Monoclinic Ag2ZnSiSe4 from first principles

This crystal was built from Ag2ZnSiSe4 (I-4; itself made from CuGaSe2 by substitution) by rearranging the Si and Zn atoms into a pattern of space group C2.

PBE: plane-wave DFT (VASP), gave the structure
HSE06: hybrid DFT (VASP), at the PBE geometry
MACE-MPA-0+D3(BJ): machine-learned potential, relaxed for itself

Computing times, on virtual CPUs of a shared server
Method | k-points | One run
PBE (VASP) | 3×3×3 | 5.8 min on 2 CPUs
r2SCAN+D3(BJ) (VASP) | 3×3×3 | 4.8 min on 12 CPUs
HSE06 (VASP) | 2×2×2 | 11 min on 12 CPUs
MACE-MPA-0+D3(BJ) | n/a | under 1 s on 1 CPU
One run is the wall time to compute the 24-atom cell from scratch, at fixed geometry with those k-points, plus any analysis of its bands, orbitals and charges, which differs between methods.

Band gap (eV): PBE gives 0.00, HSE06 gives 0.61
Formation energy (eV/atom): PBE gives −0.306, MACE-MPA-0+D3(BJ) gives −0.263
Volume per atom (Å³): PBE gives 25.39, MACE-MPA-0+D3(BJ) gives 23.75

It has no band gap in PBE.

At 0 K, MACE-MPA-0+D3(BJ) finds a vibration that is very soft or unstable. In PBE another ordering, of space group C2, lies 81 meV/atom lower.

data_Ag2ZnSiSe4
_symmetry_space_group_name_H-M 'C2'
_symmetry_Int_Tables_number 5
_cell_length_a 8.581
_cell_length_b 10.88
_cell_length_c 13.729
_cell_angle_alpha 90
_cell_angle_beta 108.02
_cell_angle_gamma 90
loop_
_atom_site_label
_atom_site_fract_x
_atom_site_fract_y
_atom_site_fract_z
Si1 0.3201 0.0743 0.6657
Zn1 0 0.0826 0
Zn2 0.2948 0.8249 0.1611
Si2 0 0.8223 0.5
Se1 0.4564 0.2057 0.3511
Se2 0.1085 0.1952 0.675
Se3 0.2713 0.7116 0.0082
Se4 0.2639 0.4469 0.4858
Se5 0.0831 0.966 0.1628
Se6 0.0578 0.4655 0.1909
Ag1 0.1816 0.0783 0.3358
Ag2 0 0.6014 0
Ag3 0.2953 0.3743 0.135
Ag4 0 0.3083 0.5